Relaxed structures: ZrTiO4

Hydrostatic pressure was applied to ZrTiO4. The atoms and the lattice relaxed at each pressure.

ZrTiO4 (P-4m2), at 12 GPa, relaxed in PBEsol (VASP):
{"group": "P-4m2", "cell": {"a": 3.434, "c": 5.0}, "sites": [["O", "2g", 0, 0.5, 0.3161], ["O", "2g", 0, 0.5, 0.7921], ["Ti", "1c", 0.5, 0.5, 0.5], ["Zr", "1a", 0, 0, 0]]}
